Relaxed structures: RbBr

Biaxial strain was applied to RbBr in the (001) plane. Positive strain is tensile. The atoms and the rest of the lattice relaxed, so that the only stress is the imposed one.

RbBr (Fm-3m), -1% biaxial strain in the (001) plane, relaxed in PBEsol (VASP):
{"group": "I4/mmm", "cell": {"a": 4.793, "c": 6.865}, "sites": [["Br", "2b", 0, 0, 0.5], ["Rb", "2a", 0, 0, 0]]}

RbBr (Fm-3m), -1% biaxial strain in the (001) plane, relaxed in PBE+D3(BJ) (SIESTA):
{"group": "I4/mmm", "cell": {"a": 4.829, "c": 6.91}, "sites": [["Br", "2b", 0, 0, 0.5], ["Rb", "2a", 0, 0, 0]]}

RbBr (Fm-3m), +1% biaxial strain in the (001) plane, relaxed in PBEsol (VASP):
{"group": "I4/mmm", "cell": {"a": 4.89, "c": 6.831}, "sites": [["Br", "2b", 0, 0, 0.5], ["Rb", "2a", 0, 0, 0]]}

RbBr (Fm-3m), +1% biaxial strain in the (001) plane, relaxed in PBE+D3(BJ) (SIESTA):
{"group": "I4/mmm", "cell": {"a": 4.927, "c": 6.887}, "sites": [["Br", "2b", 0, 0, 0.5], ["Rb", "2a", 0, 0, 0]]}

RbBr (Fm-3m), +2% biaxial strain in the (001) plane, relaxed in PBEsol (VASP):
{"group": "I4/mmm", "cell": {"a": 4.939, "c": 6.814}, "sites": [["Br", "2b", 0, 0, 0.5], ["Rb", "2a", 0, 0, 0]]}

RbBr (Fm-3m), +2% biaxial strain in the (001) plane, relaxed in PBE (Quantum ESPRESSO):
{"group": "I4/mmm", "cell": {"a": 5.059, "c": 6.972}, "sites": [["Br", "2b", 0, 0, 0.5], ["Rb", "2a", 0, 0, 0]]}

RbBr (Fm-3m), +2% biaxial strain in the (001) plane, relaxed in PBE+D3(BJ) (SIESTA):
{"group": "I4/mmm", "cell": {"a": 4.976, "c": 6.875}, "sites": [["Br", "2b", 0, 0, 0.5], ["Rb", "2a", 0, 0, 0]]}

RbBr (Fm-3m), +2% biaxial strain in the (001) plane, other dimensions held, relaxed in PBEsol (VASP):
{"group": "I4/mmm", "cell": {"a": 4.939, "c": 6.848}, "sites": [["Br", "2b", 0, 0, 0.5], ["Rb", "2a", 0, 0, 0]]}

RbBr (Fm-3m), +2% biaxial strain in the (001) plane, other dimensions held, relaxed in PBE+D3(BJ) (SIESTA):
{"group": "I4/mmm", "cell": {"a": 4.976, "c": 6.899}, "sites": [["Br", "2b", 0, 0, 0.5], ["Rb", "2a", 0, 0, 0]]}
